Orthorhombic Ta3V2Rh5B5 from first principles

The starting structure is that of TaCoB (Pmmn), with the Ta on one of its sites replaced by V, and Co replaced by Rh.

Method
VASP relaxed the atoms and the lattice in PBE, with PBE PAW potentials (B, V_pv, Rh_pv, Ta_pv), a 520 eV cutoff, Gaussian smearing of 0.1 eV and 8×2×4 k-points along the computed cell's own vectors. The spins are collinear and spin–orbit coupling is left out, so no moment has an orbital part. An atom's moment is the part within a sphere round it, so the atoms' moments needn't add up to the cell's.

Computing times, on virtual CPUs of a shared server
Method | k-points | Work | Runs | Total CPU time
PBE (VASP) | 8×2×4 | 1 cell of 30 atoms, relaxed | 6 | 18 h
A total includes any relaxation, mostly from another method's geometry, and further runs for band edges, spin states, other properties or references, whose cells and meshes can differ.

The PBE formation energy is against the pure elements, each relaxed by the same method, and has no fitted corrections. In a test on known compounds, such values lay typically 0.05 eV per atom from measured enthalpies, and over 0.18 in one case of ten. It doesn't show whether the crystal is stable against other compounds.

Structure
The crystal is orthorhombic (Pmmn). Its 30-atom cell in extended XYZ format, in Å:
30
Lattice="3.3199 0 0 0 17.4808 0 0 0 6.1687" pbc="T T T"
B 0 3.46 4.52
B 0 14.02 4.52
B 1.66 5.28 1.648
B 1.66 12.201 1.648
B 0 1.81 1.687
B 0 15.671 1.687
B 1.66 6.93 4.482
B 1.66 10.551 4.482
B 0 8.74 1.527
B 1.66 0 4.642
V 0 5.529 3.296
V 0 11.951 3.296
V 1.66 3.211 2.873
V 1.66 14.27 2.873
Rh 0 4.015 1.019
Rh 0 13.466 1.019
Rh 1.66 4.726 5.149
Rh 1.66 12.755 5.149
Rh 0 1.331 3.926
Rh 0 16.15 3.926
Rh 1.66 7.41 2.243
Rh 1.66 10.071 2.243
Rh 0 0 0.056
Rh 1.66 8.74 6.113
Ta 0 6.54 0.111
Ta 0 10.941 0.111
Ta 1.66 2.2 6.058
Ta 1.66 15.28 6.058
Ta 0 8.74 4.016
Ta 1.66 0 2.153

Spin moments in μB, in the same order of atoms:
PBE: 0.00 0.00 0.00 0.00 0.00 0.00 0.00 0.00 0.00 0.00 0.00 0.00 0.00 0.00 0.00 0.00 0.00 0.00 0.00 0.00 0.00 0.00 0.00 0.00 0.00 0.00 0.00 0.00 0.00 0.00

Results
Property | Method and value
Net spin moment of the 30-atom cell | PBE gives 0.00 μB
Formation energy | PBE gives −0.508 eV/atom
Volume | PBE gives 11.93 Å³ per atom

In PBE the state given has no atom with a moment of 0.1 μB or more, and no gap or one of under 0.1 eV. Its spins started with sizes of 2.5 μB on V. The crystal was first relaxed from a start with parallel spins, and two other patterns of signs were then tried at that geometry. Both ended with much the same moments as the first. An order that wasn't tried may lie lower. The relaxation kept the symmetry of the atoms and their starting spins. Any distortions of under 0.02 Å were then averaged out.